Crystal record: MgCd2PAs (P3m1)

The starting structure is that of CaCd2P2 (P-3m1), with Ca replaced by Mg and half of the P replaced by As in one ordered arrangement.

We optimised the atoms and lattice with plane-wave PBEsol in Quantum ESPRESSO, keeping the symmetry. We then ran the hybrid HSE06@PBE (GPAW) and GLLB-SC (GPAW) on the result. For comparison we relaxed it with the machine-learned potential PET-OMat-S.

Computing times, on virtual CPUs of a shared server
Method | k-points | One run
PBEsol (Quantum ESPRESSO) | 7×7×4 | not given
GLLB-SC (GPAW) | 7×7×4 | 27 s on 2 CPUs
HSE06@PBE (GPAW) | 4×4×2 | 28 s on 2 CPUs
PET-OMat-S | n/a | under 1 s on 1 CPU
One run is the wall time to compute the 5-atom cell from scratch, at fixed geometry with those k-points, plus any analysis of its bands, orbitals and charges, which differs between methods.

The HSE06@PBE k-mesh misses a band edge, which was reached by a step of 0.42 eV along the PBEsol bands. The formation energy's elemental references include orthorhombic P.

Band gap (eV): PBEsol gives 0.13, HSE06@PBE gives 0.77, GLLB-SC gives 0.92
Formation energy (eV/atom): PBEsol gives −0.216, PET-OMat-S gives −0.203
Volume per atom (Å³): PBEsol gives 20.98, PET-OMat-S gives 21.91
Bulk modulus (GPa): PBEsol gives 63, PET-OMat-S gives 54
Harmonic-mean hole mass (m_e): GLLB-SC gives 0.48
Shear modulus (GPa): PBEsol gives 23, PET-OMat-S gives 14
Highest TO phonon at Γ (cm⁻¹): PBEsol gives 218, PET-OMat-S gives 203

The PBEsol gap is so narrow that the bands may be crossed or inverted.

At 0 K, PBEsol finds no imaginary vibration at the zone centre.

The crystal is trigonal (P3m1). Its primitive cell in POSCAR format:
MgCd2PAs
1.0
4.219 0 0
-2.1095 3.6538 0
0 0 6.8047
Mg P As Cd
1 1 1 2
Direct
0.3333 0.6667 0.9946
0 0 0.7815
0.6667 0.3333 0.2106
0.6667 0.3333 0.6379
0 0 0.3753

Mg has 3 As at 2.84 and 3 P at 2.83 Å.